Relaxed structures: CoPt2Al4

In CoPt2Al4, a fraction x of the Co atoms was replaced by Ir. Every composition used one cell of 14 atoms with 2 of these sites, and the atoms and the lattice relaxed.

CoPt2Al4 (C2/m), relaxed in r2SCAN:
{"group": "C2/m", "cell": {"a": 7.211, "b": 4.17, "c": 7.194, "beta": 109.55}, "sites": [["Al", "4i", 0.1228, 0.5, 0.8677], ["Al", "4i", 0.1275, 0, 0.3821], ["Co", "2a", 0, 0, 0], ["Pt", "4i", 0.2478, 0.5, 0.2437]]}

CoPt2Al4 (C2/m), relaxed in PBEsol:
{"group": "C2/m", "cell": {"a": 7.205, "b": 4.167, "c": 7.181, "beta": 109.58}, "sites": [["Al", "4i", 0.1227, 0.5, 0.8673], ["Al", "4i", 0.1275, 0, 0.382], ["Co", "2a", 0, 0, 0], ["Pt", "4i", 0.2477, 0.5, 0.2436]]}

CoPt2Al4 (C2/m), relaxed in HSE06:
{"group": "C2/m", "cell": {"a": 7.2, "b": 4.165, "c": 7.181, "beta": 109.54}, "sites": [["Al", "4i", 0.1218, 0.5, 0.8647], ["Al", "4i", 0.128, 0, 0.3835], ["Co", "2a", 0, 0, 0], ["Pt", "4i", 0.2467, 0.5, 0.2401]]}

CoIrPt4Al8 (C2/m), relaxed in PBEsol:
{"group": "C2/m", "cell": {"a": 13.824, "b": 4.195, "c": 7.259, "beta": 100.02}, "sites": [["Al", "4i", 0.067, 0, 0.6847], ["Al", "4i", 0.0679, 0.5, 0.1944], ["Al", "4i", 0.1912, 0.5, 0.564], ["Al", "4i", 0.1934, 0, 0.0638], ["Co", "2d", 0, 0.5, 0.5], ["Ir", "2a", 0, 0, 0], ["Pt", "4i", 0.1226, 0.5, 0.8725], ["Pt", "4i", 0.1229, 0, 0.3758]]}

CoIrPt4Al8 (C2/m), relaxed in HSE06:
{"group": "C2/m", "cell": {"a": 13.831, "b": 4.193, "c": 7.254, "beta": 100.06}, "sites": [["Al", "4i", 0.0679, 0, 0.6859], ["Al", "4i", 0.0683, 0.5, 0.1934], ["Al", "4i", 0.1919, 0.5, 0.5636], ["Al", "4i", 0.1936, 0, 0.0645], ["Co", "2d", 0, 0.5, 0.5], ["Ir", "2a", 0, 0, 0], ["Pt", "4i", 0.1213, 0, 0.3763], ["Pt", "4i", 0.1219, 0.5, 0.871]]}
